NaYZr2O6 (Amm2)

NaYZr2O6 was built from NaLaZr2O6 (Cm; itself made from BaTiO3 by substitution) by replacing La by Y.

Method
PBE: plane-wave DFT (our DFT code), gave the structure
PBE0: hybrid DFT (our DFT code), at the PBE geometry
MACE-MPA-0: machine-learned potential, relaxed for itself

Computing times, on virtual CPUs of a shared Intel Xeon (Granite Rapids) server
Method | k-points | One run
PBE (our DFT code) | 6×6×3 | 49 s on 1 CPU
r2SCAN (VASP) | 6×6×3 | not given
PBE0 (our DFT code) | 3×3×2 | 57 s on 1 CPU
MACE-MPA-0 | n/a | under 1 s on 1 CPU
One run is the wall time to compute the 10-atom cell from scratch, at fixed geometry with those k-points, plus any analysis of its bands, orbitals and charges, which differs between methods.

A machine-learned potential finds that this structure, once disturbed, distorts and gains at least 91 meV per atom. The PBE0 k-mesh misses a band edge, which was reached by a step of 0.20 eV along the PBE bands.

Structure
The crystal is orthorhombic (Amm2). Its primitive cell in extended XYZ format, in Å:
10
Lattice="2.9992 -2.8706 0.0061 2.9992 2.8706 0.0061 -0.0168 0 8.2831" pbc="T T T"
O 1.716 1.54 2.309
O 1.716 -1.54 2.309
O 3.25 0 4.124
O 1.708 1.54 5.933
O 1.708 -1.54 5.933
O 3.148 0 8.266
Na 5.559 0 8.271
Zr 2.995 0 2.027
Zr 2.986 0 6.221
Y 5.454 0 4.129

Properties
Property | Method and value
Band gap (eV) | PBE gives 3.44, PBE0 gives 5.60
Formation energy (eV/atom) | PBE gives −3.083, MACE-MPA-0 gives −3.193
Volume per atom (Å³) | PBE gives 14.26, MACE-MPA-0 gives 14.56
Harmonic-mean electron mass (m_e) | PBE gives 0.493
Harmonic-mean hole mass (m_e) | PBE gives 1.75
Highest TO phonon at Γ (cm⁻¹) | PBE gives 757, MACE-MPA-0 gives 790

In PBE the gap is indirect; the valence edge is mainly O p; the conduction edge is mainly Na s and O s.

Stability
At 0 K, PBE finds it unstable, with imaginary vibration at the zone centre (down to 83i cm⁻¹).